Crystal record: Mg2PbMnO6 (R3)

The starting structure is a calculated one from the Alexandria database (agm004953199).

PBEsol: plane-wave DFT (VASP), gave the structure
HSE06: hybrid DFT (VASP), at the PBEsol geometry
PBEsol+U: plane-wave DFT (Quantum ESPRESSO; U = 4 eV on Mn 3d and 6 eV on Zn 3d with ortho-atomic projectors), relaxed for itself

Computing times, on virtual CPUs of a shared Intel Xeon server
Method | k-points | One run
PBEsol (VASP) | 6×6×6 | not given
PBEsol+U (Quantum ESPRESSO) | 6×6×6 | 1.7 min on 8 CPUs
r2SCAN (GPAW) | 6×6×6 | not given
DD-RSH-CAM (VASP) | 3×3×3 | not given
HSE06 (VASP) | 3×3×3 | not given
PBEsol+DMFT (w2dynamics) | 8×8×8 | not given
One run is the wall time to compute the 10-atom cell from scratch, at fixed geometry with those k-points, plus any analysis of its bands, orbitals and charges, which differs between methods. One run of DD-RSH-CAM (VASP) leaves out the run for its permittivity. DMFT's k-points and times are for primitive cells, which can have fewer atoms, and one run covers its bands and all the iterations of its loop.

Spin-orbit coupling is left out of the properties listed below, though the crystal holds Pb. The formation energy's elemental references include antiferromagnetic fcc Mn. The spins were started parallel, and another order may lie lower.

Band gap (eV): PBEsol gives 0.92, HSE06 gives 2.74, PBEsol+U gives 1.41
Formation energy (eV/atom): PBEsol gives −1.924
Spin moment per atom (μB): PBEsol gives 0.30, HSE06 gives 0.30, PBEsol+U gives 0.30
Volume per atom (Å³): PBEsol gives 10.76, PBEsol+U gives 10.85

In PBEsol the valence edge is mainly Mn d and O p; the conduction edge is mainly Mn d and O p. Dynamical mean-field theory (PBEsol+DMFT in w2dynamics; U = 6.8 eV and J = 0.76 eV on Mn d; a static U of 8 eV on O p) describes the paramagnet at 600 K. Such results depend on U and J, and a gap is typically 0.6 eV off. The paramagnet is an insulator, whose states are 57% Mn d just below the gap and 44% just above. It has a gap of about 1.8 eV and unscreened d moments of up to 3.0 μB.

At 0 K, PBEsol finds no imaginary vibration at the zone centre.

{"space_group": "R3 (No. 146, hexagonal axes)", "abc_angstrom": [5.185, 5.185, 13.867], "angles": [90, 90, 120], "sites": [["O", "9b", 0.3069, 0.3352, 0.1135], ["O", "9b", 0.0608, 0.3769, 0.2713], ["Mg", "3a", 0, 0, 0.2096], ["Mg", "3a", 0, 0, 0.7185], ["Mn", "3a", 0, 0, 0.5116], ["Pb", "3a", 0, 0, 0.9991]]}